Relaxed structures: SiRu

One point defect at a time was put into SiRu: Ru vacancy; Si-on-Ru antisite. The perfect cell has 32 atoms. Its lattice was held, and the atoms relaxed.

A neutral Si-on-Ru antisite in SiRu (Pm-3m), 32-atom cell, relaxed in PBEsol (VASP):
{"group": "Fm-3m", "cell": {"a": 11.64}, "sites": [["Ru", "4b", 0, 0, 0.5], ["Ru", "8c", 0.25, 0.25, 0.25], ["Ru", "24d", 0, 0.25, 0.25], ["Ru", "24e", 0, 0, 0.2484], ["Si", "4a", 0, 0, 0], ["Si", "32f", 0.1247, 0.1247, 0.3753], ["Si", "32f", 0.1272, 0.1272, 0.1272]]}
